PdRh2 (Immm)

This crystal was derived from IrRh2 (Immm) by replacing Ir by Pd.

Method
The geometry is from r2SCAN (our DFT code, 500 eV cutoff) under symmetry constraints. Values from PBEsol (our DFT code) follow a separate relaxation.

Computing times, on virtual CPUs of a shared AMD EPYC server
Method | k-points | One run
r2SCAN (our DFT code) | 14×14×14 | 74 s on 1 CPU
PBEsol (our DFT code) | 14×14×14 | 42 s on 1 CPU
MS2 (VASP) | 14×14×14 | not given
SCAN+rVV10 (VASP) | 14×14×14 | not given
HSE06 (our DFT code) | 11×11×11 | 39 s on 6 CPUs
HSE12s (our DFT code) | 11×11×11 | 41 s on 6 CPUs
PBEsol+DMFT (w2dynamics) | 16×16×16 | not given
One run is the wall time to compute the 3-atom cell from scratch, at fixed geometry with those k-points, plus any analysis of its bands, orbitals and charges, which differs between methods. DMFT's k-points and times are for primitive cells, which can have fewer atoms, and one run covers its bands and all the iterations of its loop.

The plasma energy is the unscreened one, from the bands' slopes on the Fermi surface, which was sampled on a fine grid of its own, and not on the k-mesh. It is not the plasmon's energy, which is shifted by transitions between bands. Among metals that have been measured, Drude fits to optical data mostly come within 10% of such values for simple and noble metals. They are up to about 40% lower for transition metals and their compounds, and lower still for strongly correlated ones. The mean over directions is a root mean square. The resistivity is only the part that phonons cause in a perfect, ordered crystal, by the Boltzmann equation with harmonic phonons and no thermal expansion. In tests, half of 74 compounds measured 1.1 to 2 times r2SCAN's value, or 1.2 to 2.1 times PBEsol's, in part from their defects. A quarter measured more, carbides often several times as much, and a few about a third less than was computed. The mean over directions is the inverse of the mean conductivity, and is near a polycrystal's value.

Structure
The crystal is orthorhombic, Immm (No. 71), with a = 2.725 Å, b = 3.815 Å, c = 8.137 Å. Its sites are Rh 4i (0, 0, 0.330); Pd 2a (0, 0, 0).

Properties
Property | r2SCAN | PBEsol
Formation energy (eV/atom) | 0.085 | 0.077
Volume per atom (Å³) | 14.10 | 13.84
Resistivity from phonons at 300 K (mean over directions), in μΩ cm | 11.95 | 9.71
Drude plasma energy (mean over directions), in eV | 6.73 | 6.88

It has no band gap in r2SCAN, and the states at the Fermi level are mainly Rh d and Pd d. It has none in HSE06 or HSE12s either. Dynamical mean-field theory (PBEsol+DMFT in w2dynamics; U = 5.1 eV and J = 0.7 eV on Pd d; U = 4.5 eV and J = 0.67 eV on Rh d) describes the paramagnet at 600 K. Such results depend on U and J. The paramagnet is a Fermi liquid. It has a mass enhancement of 1.3 and no large unscreened d moment.

Stability
At 0 K, r2SCAN finds no imaginary vibration in a supercell of 375 atoms. In r2SCAN it is unstable against its elements.